Relaxed structures: Ti2TaW3

In Ti2TaW3, every W atom was replaced by Nb, Mo or Re. Each began in the structure of Ti2TaW3, and the atoms and the lattice relaxed within its symmetry.

Ti2TaW3 (P3m1), relaxed in r2SCAN+D3(BJ)+SOC:
{"group": "P3m1", "cell": {"a": 4.485, "c": 5.547}, "sites": [["Ta", "1a", 0, 0, 0.3446], ["Ti", "1c", "2/3", "1/3", 0.1592], ["Ti", "1c", "2/3", "1/3", 0.664], ["W", "1a", 0, 0, 0.8452], ["W", "1b", "1/3", "2/3", 0.495], ["W", "1b", "1/3", "2/3", 0.9919]]}

Ti2TaNb3 (P3m1), relaxed in PBEsol:
{"group": "P3m1", "cell": {"a": 4.584, "c": 5.667}, "sites": [["Nb", "1a", 0, 0, 0.851], ["Nb", "1b", "1/3", "2/3", 0.4865], ["Nb", "1b", "1/3", "2/3", 0.9888], ["Ta", "1a", 0, 0, 0.3521], ["Ti", "1c", "2/3", "1/3", 0.1628], ["Ti", "1c", "2/3", "1/3", 0.6588]]}

Ti2TaNb3 (P3m1), relaxed in r2SCAN+D3(BJ)+SOC:
{"group": "P3m1", "cell": {"a": 4.605, "c": 5.67}, "sites": [["Nb", "1a", 0, 0, 0.8525], ["Nb", "1b", "1/3", "2/3", 0.4844], ["Nb", "1b", "1/3", "2/3", 0.9878], ["Ta", "1a", 0, 0, 0.3543], ["Ti", "1c", "2/3", "1/3", 0.1631], ["Ti", "1c", "2/3", "1/3", 0.6579]]}

Ti2TaMo3 (P3m1), relaxed in PBEsol:
{"group": "P3m1", "cell": {"a": 4.453, "c": 5.516}, "sites": [["Mo", "1a", 0, 0, 0.8466], ["Mo", "1b", "1/3", "2/3", 0.496], ["Mo", "1b", "1/3", "2/3", 0.9918], ["Ta", "1a", 0, 0, 0.3474], ["Ti", "1c", "2/3", "1/3", 0.1562], ["Ti", "1c", "2/3", "1/3", 0.662]]}

Ti2TaMo3 (P3m1), relaxed in r2SCAN+D3(BJ)+SOC:
{"group": "P3m1", "cell": {"a": 4.457, "c": 5.557}, "sites": [["Mo", "1a", 0, 0, 0.8487], ["Mo", "1b", "1/3", "2/3", 0.4956], ["Mo", "1b", "1/3", "2/3", 0.9917], ["Ta", "1a", 0, 0, 0.3493], ["Ti", "1c", "2/3", "1/3", 0.1547], ["Ti", "1c", "2/3", "1/3", 0.6599]]}

Ti2TaRe3 (P3m1), relaxed in PBEsol:
{"group": "P3m1", "cell": {"a": 4.372, "c": 5.489}, "sites": [["Re", "1a", 0, 0, 0.8387], ["Re", "1b", "1/3", "2/3", 0.5], ["Re", "1b", "1/3", "2/3", 0.9952], ["Ta", "1a", 0, 0, 0.338], ["Ti", "1c", "2/3", "1/3", 0.1595], ["Ti", "1c", "2/3", "1/3", 0.6685]]}

Ti2TaRe3 (P3m1), relaxed in r2SCAN+D3(BJ)+SOC:
{"group": "P3m1", "cell": {"a": 4.376, "c": 5.509}, "sites": [["Re", "1a", 0, 0, 0.8393], ["Re", "1b", "1/3", "2/3", 0.5001], ["Re", "1b", "1/3", "2/3", 0.9947], ["Ta", "1a", 0, 0, 0.3385], ["Ti", "1c", "2/3", "1/3", 0.1593], ["Ti", "1c", "2/3", "1/3", 0.6681]]}

Ti2TaNb3 (P3m1), held on the lattice of Ti2TaW3, relaxed in r2SCAN:
{"group": "P3m1", "cell": {"a": 4.504, "c": 5.58}, "sites": [["Nb", "1a", 0, 0, 0.852], ["Nb", "1b", "1/3", "2/3", 0.4864], ["Nb", "1b", "1/3", "2/3", 0.988], ["Ta", "1a", 0, 0, 0.3525], ["Ti", "1c", "2/3", "1/3", 0.1623], ["Ti", "1c", "2/3", "1/3", 0.6588]]}

Ti2TaNb3 (P3m1), held on the lattice of Ti2TaW3, relaxed in PBEsol:
{"group": "P3m1", "cell": {"a": 4.481, "c": 5.513}, "sites": [["Nb", "1a", 0, 0, 0.8507], ["Nb", "1b", "1/3", "2/3", 0.488], ["Nb", "1b", "1/3", "2/3", 0.9888], ["Ta", "1a", 0, 0, 0.3509], ["Ti", "1c", "2/3", "1/3", 0.1619], ["Ti", "1c", "2/3", "1/3", 0.6596]]}

Ti2TaNb3 (P3m1), held on the lattice of Ti2TaW3, relaxed in r2SCAN+D3(BJ)+SOC:
{"group": "P3m1", "cell": {"a": 4.485, "c": 5.546}, "sites": [["Nb", "1a", 0, 0, 0.8523], ["Nb", "1b", "1/3", "2/3", 0.4865], ["Nb", "1b", "1/3", "2/3", 0.9882], ["Ta", "1a", 0, 0, 0.3528], ["Ti", "1c", "2/3", "1/3", 0.1619], ["Ti", "1c", "2/3", "1/3", 0.6583]]}
